Relaxed structures: PdAl4Si

In PdAl4Si, one Al atom in 16 (4-fold site) was replaced by Zn, Ga or Ge. All runs used one cell of 24 atoms, in which the atoms and the lattice relaxed.

PdAl4Si (R-3m), relaxed in N12 (VASP):
{"group": "R-3m", "cell": {"a": 4.193, "c": 19.978}, "sites": [["Al", "6c", 0, 0, 0.1229], ["Al", "6c", 0, 0, 0.3703], ["Pd", "3a", 0, 0, 0], ["Si", "3b", 0, 0, 0.5]]}

Zn substituting for Al (4-fold site) in PdAl4Si (R-3m), 1 in 16, relaxed in r2SCAN (VASP):
{"group": "R3m", "cell": {"a": 8.407, "c": 20.477}, "sites": [["Al", "3a", 0, 0, 0.1213], ["Al", "3a", 0, 0, 0.369], ["Al", "3a", 0, 0, 0.63], ["Al", "9b", 0.0003, 0.5002, 0.1203], ["Al", "9b", 0.0027, 0.5013, 0.6299], ["Al", "9b", 0.1667, 0.3334, 0.7033], ["Al", "9b", 0.1668, 0.3337, 0.2128], ["Pd", "3a", 0, 0, 0.0023], ["Pd", "9b", 0.1668, 0.3336, 0.3332], ["Si", "3a", 0, 0, 0.4997], ["Si", "9b", 0.1669, 0.3338, 0.8336], ["Zn", "3a", 0, 0, 0.8789]]}

Zn substituting for Al (4-fold site) in PdAl4Si (R-3m), 1 in 16, relaxed in PBEsol (GPAW):
{"group": "R3m", "cell": {"a": 8.428, "c": 20.348}, "sites": [["Al", "3a", 0, 0, 0.1224], ["Al", "3a", 0, 0, 0.3689], ["Al", "3a", 0, 0, 0.6299], ["Al", "9b", 0, 0.5, 0.1212], ["Al", "9b", 0.0002, 0.5001, 0.37], ["Al", "9b", 0.003, 0.5015, 0.6299], ["Al", "9b", 0.1667, 0.3333, 0.2118], ["Pd", "3a", 0, 0, 0.0022], ["Pd", "9b", 0.1668, 0.3336, 0.3331], ["Si", "3a", 0, 0, 0.4996], ["Si", "9b", 0.0011, 0.5006, 0.5004], ["Zn", "3a", 0, 0, 0.878]]}

Zn substituting for Al (4-fold site) in PdAl4Si (R-3m), 1 in 16, relaxed in N12 (VASP):
{"group": "R3m", "cell": {"a": 8.345, "c": 20.152}, "sites": [["Al", "3a", 0, 0, 0.123], ["Al", "3a", 0, 0, 0.3702], ["Al", "3a", 0, 0, 0.629], ["Al", "9b", 0, 0.5, 0.371], ["Al", "9b", 0.0025, 0.5012, 0.6289], ["Al", "9b", 0.1667, 0.3335, 0.4552], ["Al", "9b", 0.1669, 0.3337, 0.2112], ["Pd", "3a", 0, 0, 0.0022], ["Pd", "9b", 0.1668, 0.3336, 0.3331], ["Si", "3a", 0, 0, 0.4996], ["Si", "9b", 0.1669, 0.3338, 0.8336], ["Zn", "3a", 0, 0, 0.8771]]}

Ga substituting for Al (4-fold site) in PdAl4Si (R-3m), 1 in 16, relaxed in r2SCAN (VASP):
{"group": "R3m", "cell": {"a": 8.456, "c": 20.298}, "sites": [["Al", "3a", 0, 0, 0.1309], ["Al", "3a", 0, 0, 0.6212], ["Al", "3a", 0, 0, 0.8696], ["Al", "9b", 0.0004, 0.5002, 0.6214], ["Al", "9b", 0.001, 0.5005, 0.3786], ["Al", "9b", 0.1667, 0.3334, 0.2029], ["Al", "9b", 0.1672, 0.3343, 0.4641], ["Ga", "3a", 0, 0, 0.3771], ["Pd", "3a", 0, 0, 0.5002], ["Pd", "9b", 0.1668, 0.3336, 0.8334], ["Si", "3a", 0, 0, 0.0003], ["Si", "9b", 0.1676, 0.3353, 0.3331]]}

Ga substituting for Al (4-fold site) in PdAl4Si (R-3m), 1 in 16, relaxed in PBEsol (GPAW):
{"group": "R3m", "cell": {"a": 8.482, "c": 20.191}, "sites": [["Al", "3a", 0, 0, 0.1218], ["Al", "3a", 0, 0, 0.3694], ["Al", "3a", 0, 0, 0.6311], ["Al", "9b", 0.0004, 0.5002, 0.1223], ["Al", "9b", 0.0005, 0.5002, 0.8778], ["Al", "9b", 0.1667, 0.3335, 0.7026], ["Al", "9b", 0.1672, 0.3344, 0.9642], ["Ga", "3a", 0, 0, 0.8766], ["Pd", "3a", 0, 0, 0], ["Pd", "9b", 0.1668, 0.3336, 0.3335], ["Si", "3a", 0, 0, 0.5003], ["Si", "9b", 0.1678, 0.3357, 0.8331]]}

Ga substituting for Al (4-fold site) in PdAl4Si (R-3m), 1 in 16, relaxed in N12 (VASP):
{"group": "R3m", "cell": {"a": 8.392, "c": 19.991}, "sites": [["Al", "3a", 0, 0, 0.1227], ["Al", "3a", 0, 0, 0.3704], ["Al", "3a", 0, 0, 0.6298], ["Al", "9b", 0.0004, 0.5002, 0.8771], ["Al", "9b", 0.0006, 0.5003, 0.1229], ["Al", "9b", 0.1667, 0.3334, 0.7039], ["Al", "9b", 0.1672, 0.3343, 0.9631], ["Ga", "3a", 0, 0, 0.8758], ["Pd", "3a", 0, 0, 0.0003], ["Pd", "9b", 0.1668, 0.3337, 0.3334], ["Si", "3a", 0, 0, 0.5002], ["Si", "9b", 0.1676, 0.3352, 0.8332]]}

Ge substituting for Al (4-fold site) in PdAl4Si (R-3m), 1 in 16, relaxed in r2SCAN (VASP):
{"group": "R3m", "cell": {"a": 8.493, "c": 20.125}, "sites": [["Al", "3a", 0, 0, 0.1322], ["Al", "3a", 0, 0, 0.6201], ["Al", "3a", 0, 0, 0.8703], ["Al", "9b", 0.0007, 0.5004, 0.6229], ["Al", "9b", 0.0019, 0.501, 0.3783], ["Al", "9b", 0.1668, 0.3336, 0.2027], ["Al", "9b", 0.1685, 0.337, 0.4645], ["Ge", "3a", 0, 0, 0.373], ["Pd", "3a", 0, 0, 0.4973], ["Pd", "9b", 0.1667, 0.3333, 0.834], ["Si", "3a", 0, 0, 0.0014], ["Si", "9b", 0.1696, 0.3392, 0.3328]]}

Ge substituting for Al (4-fold site) in PdAl4Si (R-3m), 1 in 16, relaxed in PBEsol (GPAW):
{"group": "R3m", "cell": {"a": 8.511, "c": 20.047}, "sites": [["Al", "3a", 0, 0, 0.1204], ["Al", "3a", 0, 0, 0.37], ["Al", "3a", 0, 0, 0.6325], ["Al", "9b", 0.0013, 0.5007, 0.8778], ["Al", "9b", 0.0013, 0.5007, 0.1235], ["Al", "9b", 0.1669, 0.3337, 0.7022], ["Al", "9b", 0.1683, 0.3367, 0.9647], ["Ge", "3a", 0, 0, 0.8727], ["Pd", "3a", 0, 0, 0.9971], ["Pd", "9b", 0.0001, 0.5, 0.0007], ["Si", "3a", 0, 0, 0.5015], ["Si", "9b", 0.1693, 0.3386, 0.8329]]}

Ge substituting for Al (4-fold site) in PdAl4Si (R-3m), 1 in 16, relaxed in N12 (VASP):
{"group": "R3m", "cell": {"a": 8.421, "c": 19.856}, "sites": [["Al", "3a", 0, 0, 0.1312], ["Al", "3a", 0, 0, 0.6212], ["Al", "3a", 0, 0, 0.8709], ["Al", "9b", 0.0011, 0.5006, 0.3772], ["Al", "9b", 0.0015, 0.5007, 0.624], ["Al", "9b", 0.1669, 0.3337, 0.2035], ["Al", "9b", 0.1683, 0.3366, 0.4636], ["Ge", "3a", 0, 0, 0.3722], ["Pd", "3a", 0, 0, 0.4973], ["Pd", "9b", 0.1667, 0.3334, 0.8341], ["Si", "3a", 0, 0, 0.0013], ["Si", "9b", 0.1695, 0.339, 0.3329]]}
